Relaxed structures: HgMg2S2Se

In HgMg2S2Se, a fraction x of the Hg atoms was replaced by Cd. Every composition used one cell of 12 atoms with 2 of these sites, and the atoms and the lattice relaxed.

HgMg2S2Se (Cm), relaxed in r2SCAN (VASP):
{"group": "Cm", "cell": {"a": 7.156, "b": 4.132, "c": 10.358, "beta": 103.32}, "sites": [["Hg", "2a", 0.2728, 0.5, 0.3186], ["Mg", "2a", 0.062, 0.5, 0.686], ["Mg", "2a", 0.4992, 0.5, 0.9974], ["S", "2a", 0.1882, 0.5, 0.0646], ["S", "2a", 0.4181, 0.5, 0.7542], ["Se", "2a", 0.4764, 0, 0.4292]]}

HgMg2S2Se (Cm), relaxed in PBEsol (VASP):
{"group": "Cm", "cell": {"a": 7.156, "b": 4.132, "c": 10.267, "beta": 103.44}, "sites": [["Hg", "2a", 0.227, 0, 0.6807], ["Mg", "2a", 0.0004, 0, 0.0012], ["Mg", "2a", 0.4377, 0, 0.3132], ["S", "2a", 0.0822, 0, 0.2466], ["S", "2a", 0.3117, 0, 0.9352], ["Se", "2a", 0.0244, 0.5, 0.5731]]}

HgMg2S2Se (Cm), relaxed in WC (SIESTA):
{"group": "Cm", "cell": {"a": 7.231, "b": 4.175, "c": 10.25, "beta": 103.62}, "sites": [["Hg", "2a", 0.2265, 0, 0.6796], ["Mg", "2a", 0.4375, 0, 0.312], ["Mg", "2a", 0.4998, 0.5, 0.9998], ["S", "2a", 0.0826, 0, 0.2475], ["S", "2a", 0.3121, 0, 0.9365], ["Se", "2a", 0.0248, 0.5, 0.5746]]}

CdHgMg4S4Se2 (Pm), relaxed in PBEsol (VASP):
{"group": "Pm", "cell": {"a": 7.133, "b": 4.123, "c": 10.272, "beta": 103.39}, "sites": [["Cd", "1a", 0.7745, 0, 0.3208], ["Hg", "1b", 0.2724, 0.5, 0.3195], ["Mg", "1a", 0.5616, 0, 0.6852], ["Mg", "1a", 0.9989, 0, 0.9982], ["Mg", "1b", 0.0619, 0.5, 0.6855], ["Mg", "1b", 0.5001, 0.5, 0.9984], ["S", "1a", 0.6893, 0, 0.068], ["S", "1a", 0.9177, 0, 0.7533], ["S", "1b", 0.1882, 0.5, 0.0649], ["S", "1b", 0.4181, 0.5, 0.7535], ["Se", "1a", 0.4776, 0, 0.4264], ["Se", "1b", 0.973, 0.5, 0.4264]]}

CdHgMg4S4Se2 (Pm), relaxed in WC (SIESTA):
{"group": "Pm", "cell": {"a": 7.189, "b": 4.161, "c": 10.292, "beta": 103.48}, "sites": [["Cd", "1a", 0.7746, 0, 0.3238], ["Hg", "1b", 0.2711, 0.5, 0.3173], ["Mg", "1a", 0.5618, 0, 0.6844], ["Mg", "1a", 0.9987, 0, 0.9992], ["Mg", "1b", 0.0627, 0.5, 0.6867], ["Mg", "1b", 0.5019, 0.5, 0.9996], ["S", "1a", 0.6902, 0, 0.0701], ["S", "1a", 0.9175, 0, 0.7528], ["S", "1b", 0.1877, 0.5, 0.0624], ["S", "1b", 0.4192, 0.5, 0.7532], ["Se", "1a", 0.4744, 0, 0.4244], ["Se", "1b", 0.9735, 0.5, 0.4261]]}

CdMg2S2Se (Cm), relaxed in r2SCAN (VASP):
{"group": "Cm", "cell": {"a": 7.132, "b": 4.118, "c": 10.34, "beta": 103.29}, "sites": [["Cd", "2a", 0.2263, 0, 0.6789], ["Mg", "2a", 0.0011, 0, 0.0032], ["Mg", "2a", 0.4388, 0, 0.3165], ["S", "2a", 0.0821, 0, 0.2464], ["S", "2a", 0.3109, 0, 0.9324], ["Se", "2a", 0.0243, 0.5, 0.5727]]}

CdMg2S2Se (Cm), relaxed in PBEsol (VASP):
{"group": "Cm", "cell": {"a": 7.123, "b": 4.113, "c": 10.266, "beta": 103.37}, "sites": [["Cd", "2a", 0.2738, 0.5, 0.3212], ["Mg", "2a", 0.0613, 0.5, 0.6841], ["Mg", "2a", 0.4993, 0.5, 0.998], ["S", "2a", 0.1893, 0.5, 0.068], ["S", "2a", 0.4177, 0.5, 0.7532], ["Se", "2a", 0.4752, 0, 0.4255]]}

CdMg2S2Se (Cm), relaxed in WC (SIESTA):
{"group": "Cm", "cell": {"a": 7.177, "b": 4.144, "c": 10.305, "beta": 103.44}, "sites": [["Cd", "2a", 0.2261, 0, 0.6785], ["Mg", "2a", 0.0002, 0, 0.001], ["Mg", "2a", 0.439, 0, 0.3163], ["S", "2a", 0.0825, 0, 0.2471], ["S", "2a", 0.3104, 0, 0.9315], ["Se", "2a", 0.0251, 0.5, 0.5756]]}
